Relaxed structures: W2IrPt

The crystal structure of W2IrPt was changed from Pmm2 to Cmmm, Pmmm, P4/mmm or I4/mmm. The composition was held, and the atoms and the lattice relaxed within each structure's symmetry.

W2IrPt (Pmm2), relaxed in vdW-DF-cx (VASP):
{"group": "Pmm2", "cell": {"a": 2.752, "b": 4.453, "c": 4.868}, "sites": [["Ir", "1c", 0.5, 0, 0.496], ["Pt", "1d", 0.5, 0.5, 0.8378], ["W", "1a", 0, 0, 0.9998], ["W", "1b", 0, 0.5, 0.3359]]}

W2IrPt (Pmm2), relaxed in OFR2 (VASP):
{"group": "Pmm2", "cell": {"a": 2.752, "b": 4.454, "c": 4.872}, "sites": [["Ir", "1c", 0.5, 0, 0.496], ["Pt", "1d", 0.5, 0.5, 0.8377], ["W", "1a", 0, 0, 0.9998], ["W", "1b", 0, 0.5, 0.3361]]}

W2IrPt (Pmm2), relaxed in r2SCAN+SOC (our DFT code):
{"group": "Pmm2", "cell": {"a": 2.757, "b": 4.461, "c": 4.885}, "sites": [["Ir", "1c", 0.5, 0, 0.4959], ["Pt", "1d", 0.5, 0.5, 0.8379], ["W", "1a", 0, 0, 0.9996], ["W", "1b", 0, 0.5, 0.3362]]}

W2IrPt (Cmmm), relaxed in vdW-DF-cx (VASP):
{"group": "Cmmm", "cell": {"a": 5.456, "b": 8.027, "c": 2.729}, "sites": [["Ir", "2c", 0, 0.5, 0.5], ["Pt", "2d", 0, 0, 0.5], ["W", "4e", 0.25, 0.25, 0]]}

W2IrPt (Cmmm), relaxed in r2SCAN+SOC (our DFT code):
{"group": "Cmmm", "cell": {"a": 5.473, "b": 8.036, "c": 2.737}, "sites": [["Ir", "2c", 0, 0.5, 0.5], ["Pt", "2d", 0, 0, 0.5], ["W", "4e", 0.25, 0.25, 0]]}

W2IrPt (Pmmm), relaxed in vdW-DF-cx (VASP):
{"group": "Pmmm", "cell": {"a": 2.73, "b": 4.008, "c": 5.466}, "sites": [["Ir", "1f", 0.5, 0.5, 0], ["Pt", "1h", 0.5, 0.5, 0.5], ["W", "2q", 0, 0, 0.2424]]}

W2IrPt (Pmmm), relaxed in OFR2 (VASP):
{"group": "Pmmm", "cell": {"a": 2.73, "b": 4.011, "c": 5.467}, "sites": [["Ir", "1f", 0.5, 0.5, 0], ["Pt", "1h", 0.5, 0.5, 0.5], ["W", "2q", 0, 0, 0.2425]]}

W2IrPt (Pmmm), relaxed in r2SCAN+SOC (our DFT code):
{"group": "Pmmm", "cell": {"a": 2.736, "b": 4.018, "c": 5.48}, "sites": [["Ir", "1f", 0.5, 0.5, 0], ["Pt", "1h", 0.5, 0.5, 0.5], ["W", "2q", 0, 0, 0.2422]]}

W2IrPt (P4/mmm), relaxed in vdW-DF-cx (VASP):
{"group": "P4/mmm", "cell": {"a": 2.731, "c": 8.024}, "sites": [["Ir", "1c", 0.5, 0.5, 0], ["Pt", "1d", 0.5, 0.5, 0.5], ["W", "2g", 0, 0, 0.2437]]}

W2IrPt (P4/mmm), relaxed in OFR2 (VASP):
{"group": "P4/mmm", "cell": {"a": 2.731, "c": 8.032}, "sites": [["Ir", "1c", 0.5, 0.5, 0], ["Pt", "1d", 0.5, 0.5, 0.5], ["W", "2g", 0, 0, 0.2436]]}

W2IrPt (P4/mmm), relaxed in r2SCAN+SOC (our DFT code):
{"group": "P4/mmm", "cell": {"a": 2.739, "c": 8.035}, "sites": [["Ir", "1c", 0.5, 0.5, 0], ["Pt", "1d", 0.5, 0.5, 0.5], ["W", "2g", 0, 0, 0.2435]]}

W2IrPt (I4/mmm), relaxed in OFR2 (VASP):
{"group": "I4/mmm", "cell": {"a": 3.857, "c": 8.037}, "sites": [["Ir", "2a", 0, 0, 0], ["Pt", "2b", 0, 0, 0.5], ["W", "4d", 0, 0.5, 0.25]]}

W2IrPt (I4/mmm), relaxed in r2SCAN+SOC (our DFT code):
{"group": "I4/mmm", "cell": {"a": 3.867, "c": 8.047}, "sites": [["Ir", "2a", 0, 0, 0], ["Pt", "2b", 0, 0, 0.5], ["W", "4d", 0, 0.5, 0.25]]}
